Relaxed structures: ZrAuGa

Films of ZrAuGa with (110) faces were cut to different thicknesses. Each has the bulk's composition, and bare surfaces. The in-plane lattice was held at the bulk's, and all atoms relaxed.

The (110) surface of ZrAuGa (F-43m), 4.4 Å film, relaxed in r2SCAN:
6
Lattice="6.2645 0 0 0 4.4296 0 0 0 15.2018" pbc="T T F"
Au 4.633 0 6.217
Ga 0.083 2.215 6.487
Zr 3.115 2.215 6.892
Zr 6.247 0 8.309
Ga 3.215 0 8.715
Au 1.5 2.215 8.985

The (110) surface of ZrAuGa (F-43m), 4.4 Å film, relaxed in PBEsol:
6
Lattice="6.2239 0 0 0 4.401 0 0 0 15.2018" pbc="T T F"
Au 4.61 0 6.225
Ga 0.065 2.2 6.503
Zr 3.105 2.2 6.895
Zr 6.217 0 8.307
Ga 3.177 0 8.699
Au 1.498 2.2 8.977

The (110) surface of ZrAuGa (F-43m), 8.8 Å film, relaxed in r2SCAN:
12
Lattice="6.2645 0 0 0 4.4296 0 0 0 19.6054" pbc="T T F"
Au 4.665 0 6.532
Zr 3.154 2.215 6.464
Ga 6.031 2.215 6.72
Zr 0.1 0 8.699
Ga 3.189 0 8.698
Au 1.654 2.215 8.691
Au 4.786 0 10.914
Ga 0.057 2.215 10.907
Zr 3.232 2.215 10.906
Ga 2.899 0 12.885
Zr 0.022 0 13.141
Au 1.533 2.215 13.073

The (110) surface of ZrAuGa (F-43m), 8.8 Å film, relaxed in PBEsol:
12
Lattice="6.2239 0 0 0 4.401 0 0 0 19.6054" pbc="T T F"
Au 4.637 0 6.536
Zr 3.129 2.2 6.493
Ga 5.996 2.2 6.744
Zr 0.095 0 8.702
Ga 3.172 0 8.705
Au 1.643 2.2 8.703
Au 4.755 0 10.903
Ga 0.06 2.2 10.901
Zr 3.207 2.2 10.904
Ga 2.884 0 12.861
Zr 0.017 0 13.112
Au 1.525 2.2 13.07

The (110) surface of ZrAuGa (F-43m), 13.2 Å film, relaxed in r2SCAN:
18
Lattice="6.2645 0 0 0 4.4296 0 0 0 24.009" pbc="T T F"
Zr 3.129 2.215 6.448
Au 4.632 0 6.518
Ga 5.992 2.215 6.719
Zr 0.068 0 8.683
Ga 3.165 0 8.697
Au 1.626 2.215 8.677
Au 4.759 0 10.903
Ga 0.055 2.215 10.908
Zr 3.197 2.215 10.89
Zr 0.065 0 13.119
Ga 3.187 0 13.101
Au 1.627 2.215 13.106
Au 4.758 0 15.332
Ga 0.032 2.215 15.312
Zr 3.2 2.215 15.326
Ga 2.86 0 17.29
Au 1.5 2.215 17.491
Zr 6.262 0 17.561

The (110) surface of ZrAuGa (F-43m), 13.2 Å film, relaxed in PBEsol:
18
Lattice="6.2239 0 0 0 4.401 0 0 0 24.009" pbc="T T F"
Au 4.604 0 6.538
Zr 3.103 2.2 6.488
Ga 5.957 2.2 6.752
Zr 0.062 0 8.703
Ga 3.147 0 8.717
Au 1.614 2.2 8.7
Au 4.73 0 10.91
Ga 0.056 2.2 10.913
Zr 3.178 2.2 10.897
Zr 0.066 0 13.112
Ga 3.168 0 13.096
Au 1.618 2.2 13.099
Au 4.726 0 15.309
Ga 0.035 2.2 15.292
Zr 3.174 2.2 15.306
Ga 2.845 0 17.257
Zr 6.215 0 17.521
Au 1.492 2.2 17.471

The (110) surface of ZrAuGa (F-43m), 17.6 Å film, relaxed in r2SCAN:
24
Lattice="6.2645 0 0 0 4.4296 0 0 0 28.4125" pbc="T T F"
Zr 3.111 2.215 6.436
Au 4.615 0 6.506
Ga 5.973 2.215 6.707
Zr 0.052 0 8.671
Ga 3.147 0 8.685
Au 1.608 2.215 8.667
Au 4.742 0 10.89
Ga 0.041 2.215 10.899
Zr 3.183 2.215 10.878
Zr 0.05 0 13.1
Ga 3.181 0 13.101
Au 1.619 2.215 13.098
Au 4.751 0 15.314
Ga 0.049 2.215 15.312
Zr 3.182 2.215 15.313
Zr 0.05 0 17.535
Ga 3.173 0 17.513
Au 1.609 2.215 17.522
Au 4.741 0 19.746
Ga 0.015 2.215 19.727
Zr 3.184 2.215 19.742
Ga 2.841 0 21.706
Au 1.483 2.215 21.907
Zr 6.243 0 21.976

The (110) surface of ZrAuGa (F-43m), 17.6 Å film, relaxed in PBEsol:
24
Lattice="6.2239 0 0 0 4.401 0 0 0 28.4125" pbc="T T F"
Au 4.586 0 6.54
Zr 3.084 2.2 6.488
Ga 5.94 2.2 6.751
Zr 0.045 0 8.702
Ga 3.13 0 8.718
Au 1.597 2.2 8.701
Au 4.712 0 10.91
Ga 0.042 2.2 10.917
Zr 3.162 2.2 10.898
Zr 0.05 0 13.107
Ga 3.162 0 13.108
Au 1.609 2.2 13.104
Au 4.721 0 15.308
Ga 0.05 2.2 15.304
Zr 3.162 2.2 15.306
Zr 0.05 0 17.515
Ga 3.154 0 17.496
Au 1.6 2.2 17.503
Au 4.709 0 19.711
Ga 0.018 2.2 19.694
Zr 3.157 2.2 19.711
Ga 2.828 0 21.661
Zr 6.196 0 21.925
Au 1.474 2.2 21.873
